Relaxed structures: Ti2FeIr

In Ti2FeIr, one Fe atom in 8 was replaced by Ni or Ru. All runs used one cell of 32 atoms, in which the atoms and the lattice relaxed.

Ni substituting for Fe in Ti2FeIr (Fm-3m), 1 in 8, spin-polarized, relaxed in PBEsol:
{"group": "Fm-3m", "cell": {"a": 12.07}, "sites": [["Fe", "4b", 0, 0, 0.5], ["Fe", "24d", 0, 0.25, 0.25], ["Ir", "8c", 0.25, 0.25, 0.25], ["Ir", "24e", 0, 0, 0.2501], ["Ni", "4a", 0, 0, 0], ["Ti", "32f", 0.1248, 0.1248, 0.3752], ["Ti", "32f", 0.1255, 0.1255, 0.1255]]}

Ru substituting for Fe in Ti2FeIr (Fm-3m), 1 in 8, spin-polarized, relaxed in PBEsol:
{"group": "Fm-3m", "cell": {"a": 12.092}, "sites": [["Fe", "4b", 0, 0, 0.5], ["Fe", "24d", 0, 0.25, 0.25], ["Ir", "8c", 0.25, 0.25, 0.25], ["Ir", "24e", 0, 0, 0.2502], ["Ru", "4a", 0, 0, 0], ["Ti", "32f", 0.1246, 0.1246, 0.3754], ["Ti", "32f", 0.1264, 0.1264, 0.1264]]}
